Relaxed structures: Fe5Al3

In Fe5Al3, a fraction x of the Fe atoms was replaced by Ni. Every composition used one cell of 8 atoms with 5 of these sites, and the atoms and the lattice relaxed.

Fe4NiAl3 (Cmmm), spin-polarized, relaxed in LDA (our DFT code) (doubtful):
{"group": "Cmmm", "cell": {"a": 5.543, "b": 7.894, "c": 3.938}, "sites": [["Al", "2b", 0, 0.5, 0], ["Al", "4j", 0, 0.2529, 0.5], ["Fe", "4e", 0.25, 0.25, 0], ["Fe", "4h", 0.2372, 0, 0.5], ["Ni", "2a", 0, 0, 0]]}

Fe2Ni3Al3 (Amm2), spin-polarized, relaxed in LDA (our DFT code) (doubtful):
{"group": "Amm2", "cell": {"a": 3.973, "b": 8.029, "c": 5.541}, "sites": [["Al", "2a", 0, 0, 0.502], ["Al", "4e", 0.5, 0.2467, 0.9976], ["Fe", "2a", 0, 0, 0.0076], ["Fe", "2b", 0.5, 0, 0.2402], ["Ni", "2b", 0.5, 0, 0.7462], ["Ni", "4d", 0, 0.249, 0.2544]]}

Fe2Ni3Al3 (Amm2), spin-polarized, relaxed in r2SCAN (our DFT code) (doubtful):
{"group": "Amm2", "cell": {"a": 3.984, "b": 8.055, "c": 5.872}, "sites": [["Al", "2a", 0, 0, 0.498], ["Al", "4e", 0.5, 0.247, 0.9989], ["Fe", "2a", 0, 0, 0.0077], ["Fe", "2b", 0.5, 0, 0.2461], ["Ni", "2b", 0.5, 0, 0.7489], ["Ni", "4d", 0, 0.2456, 0.7507]]}

FeNi4Al3 (Cmmm), spin-polarized, not the ground state, relaxed in r2SCAN (our DFT code) (doubtful):
{"group": "Cmmm", "cell": {"a": 5.656, "b": 8.122, "c": 4.066}, "sites": [["Al", "2b", 0, 0.5, 0], ["Al", "4j", 0, 0.249, 0.5], ["Fe", "2a", 0, 0, 0], ["Ni", "4e", 0.25, 0.25, 0], ["Ni", "4h", 0.2464, 0, 0.5]]}

Ni5Al3 (Cmmm), relaxed in PBEsol (VASP):
{"group": "Cmmm", "cell": {"a": 6.564, "b": 7.397, "c": 3.727}, "sites": [["Al", "2b", 0, 0.5, 0], ["Al", "4j", 0, 0.2203, 0.5], ["Ni", "2a", 0, 0, 0], ["Ni", "4e", 0.25, 0.25, 0], ["Ni", "4h", 0.2236, 0.5, 0.5]]}

Ni5Al3 (Cmmm), relaxed in LDA (our DFT code):
{"group": "Cmmm", "cell": {"a": 6.504, "b": 7.313, "c": 3.684}, "sites": [["Al", "2b", 0, 0.5, 0], ["Al", "4j", 0, 0.2198, 0.5], ["Ni", "2a", 0, 0, 0], ["Ni", "4e", 0.25, 0.25, 0], ["Ni", "4h", 0.2232, 0.5, 0.5]]}
